Relaxed structures: In2GaAlN4

The amount of Si in In2GaAlN4 was varied, by putting it in place of one Ga atom in cells of 48 and 32 atoms. In each cell the atoms and the lattice relaxed.

In2GaAlN4 (Cm), relaxed in r2SCAN:
{"group": "Cm", "cell": {"a": 11.01, "b": 3.311, "c": 5.809, "beta": 99.87}, "sites": [["Al", "2a", 0.4956, 0.5, 0.9963], ["Ga", "2a", 0.2539, 0, 0.7585], ["In", "2a", 0.0034, 0.5, 0.5123], ["In", "2a", 0.2461, 0.5, 0.2383], ["N", "2a", 0.1695, 0, 0.0288], ["N", "2a", 0.2024, 0.5, 0.5853], ["N", "2a", 0.4349, 0, 0.8422], ["N", "2a", 0.4442, 0.5, 0.2882]]}

In2GaAlN4 (Cm), relaxed in r2SCAN+rVV10:
{"group": "Cm", "cell": {"a": 10.985, "b": 3.303, "c": 5.797, "beta": 99.88}, "sites": [["Al", "2a", 0.4956, 0.5, 0.9963], ["Ga", "2a", 0.2539, 0, 0.7583], ["In", "2a", 0.0034, 0.5, 0.5127], ["In", "2a", 0.2462, 0.5, 0.2382], ["N", "2a", 0.1694, 0, 0.0285], ["N", "2a", 0.2025, 0.5, 0.5852], ["N", "2a", 0.4348, 0, 0.8424], ["N", "2a", 0.4442, 0.5, 0.2884]]}

Si substituting for Ga in In2GaAlN4 (Cm), 16.7% Si, relaxed in r2SCAN:
48
Lattice="-4.4936 4.953 -5.7328 -4.4936 -4.953 -5.7328 -6.4827 4.953 5.7263" pbc="T T T"
Al -8.974 0 -11.411
In -9.512 1.634 -8.677
N -9.073 0 -7.378
N -9.109 3.296 -7.402
In -6.938 0 -7.106
In -6.979 3.302 -7.1
N -6.32 -1.663 -5.896
N -6.32 1.663 -5.896
N -11.794 3.31 -5.901
Al -9.929 0 -5.709
Al -9.917 3.291 -5.72
N -3.94 -3.307 -4.827
N -3.936 0 -4.838
N -9.42 1.656 -4.828
N -3.94 3.307 -4.827
N -9.251 4.953 -4.817
Ga -7.524 -1.666 -4.367
Ga -7.524 1.666 -4.367
Ga -13.002 3.301 -4.351
Si -7.515 4.953 -4.352
N -7.15 0 -3.359
N -7.165 3.455 -3.439
N -12.582 4.953 -3.37
N -7.164 6.451 -3.439
In -5.028 0 -2.956
In -10.511 1.651 -2.937
In -5.018 3.319 -2.944
In -10.471 4.953 -2.934
N -4.615 1.657 -1.669
N -10.06 3.297 -1.654
N -10.06 6.609 -1.654
N -10.139 0 -1.632
In -7.989 0 -1.367
In -2.485 1.651 -1.368
In -7.936 3.309 -1.376
In -7.936 6.597 -1.376
N -7.301 1.643 -0.168
N -7.309 4.953 -0.163
N -1.937 0 -0.028
Al -5.424 1.662 0.013
Al -10.923 3.3 0.015
Al -10.923 6.606 0.015
N -4.926 3.297 0.905
Ga -8.509 1.652 1.381
Ga -8.517 4.953 1.38
N -8.132 3.306 2.381
N -8.132 6.6 2.381
In -6.018 3.302 2.796

Si substituting for Ga in In2GaAlN4 (Cm), 16.7% Si, relaxed in PBEsol:
48
Lattice="-4.4897 4.9533 -5.7172 -4.4897 -4.9533 -5.7172 -6.4832 4.9533 5.7156" pbc="T T T"
Al -8.967 0 -11.38
In -9.504 1.633 -8.652
N -9.063 0 -7.36
N -9.1 3.297 -7.385
In -6.932 0 -7.089
In -6.975 3.302 -7.082
N -6.319 -1.663 -5.882
N -6.319 1.663 -5.882
N -11.794 3.31 -5.885
Al -9.923 0 -5.688
Al -9.914 3.292 -5.7
N -3.937 -3.307 -4.811
N -3.933 0 -4.822
N -9.416 1.656 -4.809
N -3.937 3.307 -4.811
N -9.25 4.953 -4.8
Ga -7.52 -1.666 -4.351
Ga -7.52 1.666 -4.351
Ga -12.997 3.301 -4.334
Si -7.511 4.953 -4.336
N -7.157 3.451 -3.425
N -12.573 4.953 -3.356
N -7.157 6.456 -3.425
N -7.143 0 -3.346
In -5.025 0 -2.947
In -10.506 1.651 -2.925
In -5.015 3.32 -2.935
In -10.466 4.953 -2.922
N -4.611 1.657 -1.668
N -10.052 3.298 -1.651
N -10.052 6.609 -1.651
N -10.129 0 -1.629
In -7.985 0 -1.363
In -2.485 1.651 -1.364
In -7.933 3.31 -1.371
In -7.933 6.597 -1.371
N -7.304 1.643 -0.168
N -7.311 4.953 -0.161
N -1.938 0 -0.033
Al -5.424 1.661 0.018
Al -10.92 3.3 0.021
Al -10.92 6.606 0.021
N -4.926 3.297 0.909
Ga -8.507 1.652 1.384
Ga -8.515 4.953 1.383
N -8.128 3.307 2.382
N -8.128 6.6 2.382
In -6.017 3.302 2.793

Si substituting for Ga in In2GaAlN4 (Cm), 16.7% Si, relaxed in r2SCAN+rVV10:
48
Lattice="-4.4831 4.9409 -5.7205 -4.4831 -4.9409 -5.7205 -6.4687 4.9409 5.715" pbc="T T T"
Al -8.954 0 -11.387
In -9.489 1.63 -8.66
N -9.052 0 -7.363
N -9.088 3.289 -7.387
In -6.921 0 -7.09
In -6.962 3.294 -7.085
N -6.305 -1.659 -5.881
N -6.305 1.659 -5.881
N -11.768 3.303 -5.885
Al -9.905 0 -5.696
Al -9.895 3.284 -5.707
N -3.93 -3.299 -4.818
N -3.926 0 -4.829
N -9.398 1.652 -4.818
N -3.93 3.299 -4.818
N -9.231 4.941 -4.807
Ga -7.506 -1.662 -4.355
Ga -7.506 1.662 -4.355
Ga -12.974 3.293 -4.34
Si -7.498 4.941 -4.342
N -7.149 3.445 -3.43
N -12.555 4.941 -3.361
N -7.149 6.436 -3.43
N -7.135 0 -3.35
In -5.016 0 -2.952
In -10.487 1.647 -2.933
In -5.006 3.311 -2.939
In -10.448 4.941 -2.929
N -4.605 1.652 -1.666
N -10.037 3.289 -1.651
N -10.037 6.592 -1.651
N -10.118 0 -1.63
In -7.973 0 -1.363
In -2.479 1.646 -1.365
In -7.917 3.3 -1.372
In -7.917 6.581 -1.372
N -7.285 1.638 -0.165
N -7.292 4.941 -0.161
N -1.932 0 -0.027
Al -5.412 1.657 0.014
Al -10.898 3.292 0.015
Al -10.898 6.59 0.015
N -4.915 3.289 0.903
Ga -8.49 1.648 1.38
Ga -8.498 4.941 1.378
N -8.116 3.298 2.377
N -8.116 6.584 2.377
In -6.004 3.294 2.788

Si substituting for Ga in In2GaAlN4 (Cm), 25% Si, relaxed in r2SCAN:
32
Lattice="-5.4759 -4.9423 -0.0074 -4.4887 1.6483 -5.7434 0.9908 -6.5928 -5.738" pbc="T T T"
N -8.421 -8.243 -10.59
Ga -6.511 -8.24 -10.091
N -6.134 -6.566 -9.097
In -4.016 -6.588 -8.686
In -4.02 -3.282 -8.696
N -3.637 -8.239 -7.375
N -3.607 -4.926 -7.408
N -3.592 -1.651 -7.393
In -6.945 -6.581 -7.104
In -1.479 -4.939 -7.112
In -6.945 -3.284 -7.133
N -0.842 -6.599 -5.92
N -6.287 -4.922 -5.904
N -6.291 -1.664 -5.892
N -6.408 -8.235 -5.768
Al -4.467 -8.241 -5.692
Al -4.414 -4.945 -5.726
Al -9.92 -3.301 -5.734
Al -4.414 -1.637 -5.72
N -3.938 -6.588 -4.84
N -3.756 -3.295 -4.819
N -3.919 -0.001 -4.839
Ga -2.035 -6.573 -4.374
Ga -7.501 -4.959 -4.372
Si -2.024 -3.296 -4.358
N -1.676 -4.792 -3.45
N -7.099 -3.314 -3.362
N -1.686 -1.804 -3.437
In -5.019 -6.606 -2.95
In -4.987 -3.297 -2.943
N -4.587 -4.96 -1.669
In -2.48 -1.675 -1.373

Si substituting for Ga in In2GaAlN4 (Cm), 25% Si, relaxed in PBEsol:
32
Lattice="-5.4744 -4.9426 -0.0053 -4.4854 1.6485 -5.7276 0.993 -6.5935 -5.7245" pbc="T T T"
N -8.415 -8.244 -10.559
Ga -6.506 -8.24 -10.062
N -6.126 -6.568 -9.07
In -4.012 -6.589 -8.662
In -4.016 -3.281 -8.674
N -3.626 -8.239 -7.361
N -3.6 -4.926 -7.393
N -3.585 -1.651 -7.377
In -6.94 -6.581 -7.085
In -1.476 -4.94 -7.095
In -6.942 -3.284 -7.115
N -0.845 -6.6 -5.909
N -6.288 -4.922 -5.89
N -6.293 -1.665 -5.878
N -6.406 -8.236 -5.757
Al -4.464 -8.242 -5.676
Al -4.412 -4.944 -5.709
Al -9.917 -3.301 -5.715
Al -4.413 -1.639 -5.702
N -3.936 -6.588 -4.824
N -3.757 -3.295 -4.802
N -3.917 -0.001 -4.821
Ga -2.033 -6.575 -4.36
Ga -7.498 -4.959 -4.356
Si -2.022 -3.296 -4.343
N -1.671 -4.798 -3.437
N -1.68 -1.799 -3.425
N -7.092 -3.313 -3.349
In -5.016 -6.608 -2.941
In -4.984 -3.297 -2.933
N -4.583 -4.961 -1.668
In -2.478 -1.675 -1.37

Si substituting for Ga in In2GaAlN4 (Cm), 25% Si, relaxed in r2SCAN+rVV10:
32
Lattice="-5.4636 -4.93 -0.0071 -4.4783 1.6443 -5.7314 0.9891 -6.5766 -5.7264" pbc="T T T"
N -8.401 -8.222 -10.569
Ga -6.496 -8.219 -10.07
N -6.121 -6.55 -9.078
In -4.006 -6.572 -8.67
In -4.01 -3.274 -8.68
N -3.629 -8.218 -7.361
N -3.599 -4.914 -7.393
N -3.584 -1.647 -7.378
In -6.928 -6.565 -7.089
In -1.474 -4.926 -7.097
In -6.929 -3.277 -7.118
N -0.84 -6.583 -5.906
N -6.273 -4.91 -5.889
N -6.277 -1.66 -5.878
N -6.392 -8.215 -5.755
Al -4.456 -8.221 -5.68
Al -4.403 -4.932 -5.714
Al -9.897 -3.293 -5.722
Al -4.404 -1.634 -5.709
N -3.928 -6.571 -4.83
N -3.749 -3.287 -4.81
N -3.909 -0.001 -4.83
Ga -2.03 -6.557 -4.364
Ga -7.484 -4.948 -4.361
Si -2.02 -3.288 -4.348
N -1.673 -4.782 -3.441
N -7.084 -3.306 -3.354
N -1.683 -1.798 -3.428
In -5.008 -6.59 -2.946
In -4.975 -3.288 -2.939
N -4.577 -4.947 -1.666
In -2.475 -1.67 -1.369
